Relaxed structures: ZrFePdSi2

Films of ZrFePdSi2 with (100) faces were cut to different thicknesses. Each has the bulk's composition, and bare surfaces. The in-plane lattice was held at the bulk's, and all atoms relaxed.

The (100) surface of ZrFePdSi2 (I-4m2), 3.9 Å film, relaxed in PBE (Quantum ESPRESSO) (doubtful):
10
Lattice="3.8609 0 0 0 9.9674 0 0 0 14.9297" pbc="T T F"
Si 1.93 1.308 6.114
Si 1.93 8.709 6.442
Pd 0 7.364 6.508
Fe 0 2.373 6.557
Zr 1.93 5.165 7.217
Zr 0 0.181 7.713
Pd 1.93 2.38 8.422
Fe 1.93 7.357 8.373
Si 0 3.725 8.488
Si 0 6.291 8.816

The (100) surface of ZrFePdSi2 (I-4m2), 5.8 Å film, relaxed in PBE (Quantum ESPRESSO) (doubtful):
15
Lattice="3.8609 0 0 0 9.9674 0 0 0 16.8595" pbc="T T F"
Si 1.93 1.285 6.228
Pd 0 7.501 6.492
Fe 0 2.46 6.557
Si 1.93 8.855 6.554
Zr 1.93 4.873 6.852
Zr 0 0.129 8.43
Pd 1.93 2.301 8.43
Si 0 3.733 8.43
Si 0 6.173 8.43
Fe 1.93 7.488 8.43
Zr 1.93 4.873 10.008
Fe 0 2.46 10.302
Si 1.93 8.855 10.305
Pd 0 7.501 10.367
Si 1.93 1.285 10.632

The (100) surface of ZrFePdSi2 (I-4m2), 7.7 Å film, relaxed in PBE (Quantum ESPRESSO) (doubtful):
20
Lattice="3.8609 0 0 0 9.9674 0 0 0 18.7892" pbc="T T F"
Pd 0 7.708 6.238
Si 1.93 1.49 6.396
Si 1.93 9.032 6.42
Zr 1.93 4.415 6.807
Fe 0 2.526 6.885
Si 0 6.08 8.009
Fe 1.93 7.416 8.11
Zr 0 0.089 8.376
Pd 1.93 2.333 8.761
Si 0 3.766 8.783
Pd 0 7.316 10.028
Si 1.93 8.75 10.006
Zr 1.93 5.072 10.413
Fe 0 2.432 10.679
Si 1.93 1.096 10.78
Fe 1.93 7.509 11.904
Zr 0 9.399 11.982
Si 0 4.048 12.369
Si 0 6.474 12.393
Pd 1.93 2.724 12.552
